Relaxed structures: RbAu3O2

One point defect at a time was put into RbAu3O2: Au vacancy; Rb vacancy. The perfect cell has 36 atoms. Its lattice was held, and the atoms relaxed.

RbAu3O2 (P-3m1), relaxed in PBE (Quantum ESPRESSO):
{"group": "P-3m1", "cell": {"a": 6.126, "c": 4.959}, "sites": [["Au", "3e", 0, 0.5, 0], ["O", "2d", "1/3", "2/3", 0.2085], ["Rb", "1b", 0, 0, 0.5]]}

A neutral Au vacancy in RbAu3O2 (P-3m1), 36-atom cell, relaxed in PBE (Quantum ESPRESSO):
{"group": "C2/m", "cell": {"a": 10.611, "b": 18.378, "c": 9.917, "beta": 90.0}, "sites": [["Au", "2c", 0, 0, 0.5], ["Au", "4e", 0.25, 0.25, 0], ["Au", "4f", 0.25, 0.25, 0.5], ["Au", "4g", 0, 0.3325, 0], ["Au", "4h", 0, 0.3387, 0.5], ["Au", "8j", 0.2429, 0.0819, 0.5223], ["Au", "8j", 0.2462, 0.4181, 0.9941], ["O", "4i", 0.1528, 0, 0.6285], ["O", "4i", 0.1787, 0, 0.1128], ["O", "8j", 0.1678, 0.334, 0.1024], ["O", "8j", 0.1727, 0.3394, 0.5907], ["Rb", "4i", 0.0415, 0.5, 0.744], ["Rb", "8j", 0.0116, 0.1308, 0.2321]]}

A neutral Rb vacancy in RbAu3O2 (P-3m1), 36-atom cell, relaxed in PBE (Quantum ESPRESSO):
{"group": "P-31m", "cell": {"a": 10.611, "c": 9.917}, "sites": [["Au", "6k", 0, 0.4931, 0.2464], ["Au", "12l", 0.1635, 0.3341, 0.7521], ["O", "6k", 0, 0.3255, 0.1435], ["O", "6k", 0, 0.3414, 0.6492], ["Rb", "1a", 0, 0, 0], ["Rb", "2c", "1/3", "2/3", 0], ["Rb", "2d", "1/3", "2/3", 0.5]]}
